Relaxed structures: CoRhAs2

Films of CoRhAs2 with (010) faces were cut to different thicknesses. Each has the bulk's composition, and bare surfaces. Indices refer to the conventional cell of the ordered crystal (P21/m). The in-plane lattice was held at the bulk's, and all atoms relaxed.

CoRhAs2 (P21/m), relaxed in WC (SIESTA):
{"group": "P2_1/m", "cell": {"a": 5.496, "b": 3.539, "c": 5.948, "beta": 90.3}, "sites": [["As", "2e", 0.1801, 0.75, 0.9074], ["As", "2e", 0.2863, 0.25, 0.4159], ["Co", "2e", 0.0036, 0.75, 0.3066], ["Rh", "2e", 0.4993, 0.25, 0.8034]]}

The (010) surface of CoRhAs2 (P21/m), 3.5 Å film, relaxed in r2SCAN (VASP):
8
Lattice="5.9552 -0.0003 0 -0.024 5.4761 0 0 0 14.7602" pbc="T T F"
As 2.972 1.264 6.147
As -0.018 4.212 6.147
Co 1.489 0 7.384
Co 4.466 0 7.377
Rh 1.477 2.738 7.376
Rh 4.454 2.738 7.385
As -0.006 1.265 8.613
As 2.959 4.211 8.613

The (010) surface of CoRhAs2 (P21/m), 3.5 Å film, relaxed in PBEsol (VASP):
8
Lattice="5.909 -0.0003 0 -0.0238 5.431 0 0 0 14.7602" pbc="T T F"
As 2.949 1.256 6.131
As -0.018 4.175 6.131
Co 1.477 0 7.384
Co 4.432 0 7.376
Rh 1.465 2.715 7.376
Rh 4.42 2.715 7.385
As -0.006 1.256 8.629
As 2.936 4.175 8.629

The (010) surface of CoRhAs2 (P21/m), 3.5 Å film, relaxed in WC (SIESTA):
8
Lattice="5.9466 -0.0023 0 -0.0258 5.4977 0 0 0 14.7602" pbc="T T F"
As 2.967 1.267 6.107
As -0.02 4.23 6.107
Co 1.487 -0.001 7.384
Co 4.46 -0.002 7.376
Rh 1.474 2.748 7.375
Rh 4.447 2.747 7.385
As -0.006 1.268 8.654
As 2.953 4.229 8.654

The (010) surface of CoRhAs2 (P21/m), 5.3 Å film, relaxed in r2SCAN (VASP):
12
Lattice="5.9552 -0.0003 0 -0.024 5.4761 0 0 0 16.5205" pbc="T T F"
As 0.278 4.499 6.429
As 2.602 1.535 6.463
Rh 4.724 2.676 6.804
Co 4.177 5.458 6.937
Co 1.824 0.109 8.26
As 5.669 0.994 8.26
Rh 1.228 2.842 8.26
As 3.321 3.872 8.26
Co 4.177 5.458 9.584
Rh 4.724 2.676 9.717
As 2.602 1.535 10.057
As 0.278 4.499 10.091

The (010) surface of CoRhAs2 (P21/m), 5.3 Å film, relaxed in PBEsol (VASP):
12
Lattice="5.909 -0.0003 0 -0.0238 5.431 0 0 0 16.5205" pbc="T T F"
As 0.313 4.49 6.439
As 2.554 1.539 6.483
Rh 4.705 2.648 6.717
Co 4.134 5.398 6.896
Co 1.802 0.082 8.26
As 5.571 1.008 8.26
Rh 1.199 2.817 8.26
As 3.344 3.799 8.26
Co 4.134 5.398 9.624
Rh 4.705 2.648 9.804
As 2.554 1.539 10.038
As 0.313 4.49 10.082

The (010) surface of CoRhAs2 (P21/m), 5.3 Å film, relaxed in WC (SIESTA):
12
Lattice="5.9466 -0.0023 0 -0.0258 5.4977 0 0 0 16.5205" pbc="T T F"
As 0.31 4.546 6.409
As 2.558 1.551 6.452
Rh 4.734 2.671 6.712
Co 4.157 5.47 6.9
Co 1.828 0.092 8.26
As 5.624 1.01 8.26
Rh 1.204 2.864 8.26
As 3.367 3.845 8.26
Co 4.157 5.47 9.62
Rh 4.734 2.671 9.808
As 2.558 1.551 10.068
As 0.31 4.546 10.112

The (010) surface of CoRhAs2 (P21/m), 7.0 Å film, relaxed in r2SCAN (VASP):
16
Lattice="5.9552 -0.0003 0 -0.024 5.4761 0 0 0 18.2807" pbc="T T F"
As 2.663 1.195 6.157
As 0.287 4.269 6.164
Rh 4.453 2.729 6.864
Co 4.437 5.466 6.933
Rh 1.478 2.721 7.802
Co 1.468 5.463 7.976
As 5.47 1.295 8.437
As 3.438 4.161 8.443
As 2.493 1.315 9.838
As 0.461 4.181 9.844
Co 4.463 0.013 10.305
Rh 4.453 2.754 10.479
Co 1.495 0.01 11.347
Rh 1.478 2.747 11.417
As 5.644 1.207 12.117
As 3.268 4.281 12.123

The (010) surface of CoRhAs2 (P21/m), 7.0 Å film, relaxed in PBEsol (VASP):
16
Lattice="5.909 -0.0003 0 -0.0238 5.431 0 0 0 18.2807" pbc="T T F"
As 2.639 1.174 6.163
As 0.293 4.257 6.162
Rh 4.42 2.716 6.871
Co 4.433 0 6.961
Rh 1.466 2.716 7.778
Co 1.477 0 7.986
As 5.427 1.309 8.475
As 3.413 4.123 8.474
As 2.472 1.308 9.806
As 0.458 4.122 9.806
Co 4.432 -0.001 10.294
Rh 4.42 2.715 10.503
Co 1.476 0 11.32
Rh 1.465 2.715 11.409
As 5.592 1.174 12.119
As 3.246 4.257 12.118

The (010) surface of CoRhAs2 (P21/m), 7.0 Å film, relaxed in WC (SIESTA):
16
Lattice="5.9466 -0.0023 0 -0.0258 5.4977 0 0 0 18.2807" pbc="T T F"
As 2.66 1.186 6.124
As 0.289 4.309 6.124
Rh 4.447 2.747 6.871
Co 4.461 -0.002 6.966
Rh 1.474 2.747 7.759
Co 1.486 -0.001 7.956
As 5.468 1.32 8.486
As 3.426 4.174 8.485
As 2.495 1.321 9.796
As 0.452 4.175 9.795
Co 4.46 -0.001 10.325
Rh 4.446 2.748 10.522
Co 1.486 -0.001 11.315
Rh 1.474 2.749 11.41
As 5.632 1.186 12.156
As 3.261 4.31 12.157
